BaNb2F6 (P-31m)

BaNb2F6 was derived from BaV2F6 (P-31m) by replacing V by Ta, then replacing Ta by Nb.

HSE06: hybrid DFT (our DFT code), gave the structure
PET-MAD-S 1.6: machine-learned potential, relaxed for itself
MS2: meta-GGA DFT (GPAW), at the HSE06 geometry
PBEsol: plane-wave DFT (our DFT code), relaxed for itself

Computing times, on virtual CPUs of a shared AMD EPYC server
Method | k-points | One run
HSE06 (our DFT code) | 7×7×4 | 51 s on 4 CPUs
PBEsol (our DFT code) | 7×7×4 | 21 s on 1 CPU
r2SCAN (our DFT code) | 7×7×4 | 30 s on 1 CPU
MS2 (GPAW) | 7×7×4 | not given
PET-MAD-S 1.6 | n/a | under 1 s on 1 CPU
PBEsol+DMFT (w2dynamics) | 10×10×6 | not given
One run is the wall time to compute the 9-atom cell from scratch, at fixed geometry with those k-points, plus any analysis of its bands, orbitals and charges, which differs between methods. DMFT's k-points and times are for primitive cells, which can have fewer atoms, and one run covers its bands and all the iterations of its loop.

The crystal is trigonal, P-31m (No. 162), with a = 4.769 Å, c = 6.892 Å. Its sites are F 6k (0, 0.3651, 0.272); Nb 2d (1/3, 2/3, 1/2); Ba 1a (0, 0, 0). Ba has 6 F at 2.56 Å.

Property | HSE06 | PET-MAD-S 1.6 | MS2 | PBEsol
Band gap (eV) | 0.06 | n/a | 0.16 | 0.20
Formation energy (eV/atom) | −2.896 | −2.998 | n/a | −2.796
Volume per atom (Å³) | 15.09 | 15.17 | n/a | 14.84
Bulk modulus (GPa) | n/a | 79 | n/a | 94
Shear modulus (GPa) | n/a | 28 | n/a | 41
Debye temperature from elasticity (K) | n/a | 310 | n/a | 371

The HSE06 gap is so narrow that the bands may be crossed or inverted. Dynamical mean-field theory (PBEsol+DMFT in w2dynamics; U = 3.1 eV and J = 0.48 eV on Nb d; a static U of 12 eV on F p) describes the paramagnet at 600 K. Such results depend on U and J, and some true Mott insulators stay metals. The paramagnet is a semimetal, or has a gap too narrow to survive at this temperature. It has no large unscreened d moment.

At 0 K, HSE06 finds no imaginary vibration at the zone centre, though PET-MAD-S 1.6 finds a vibration that is very soft or unstable.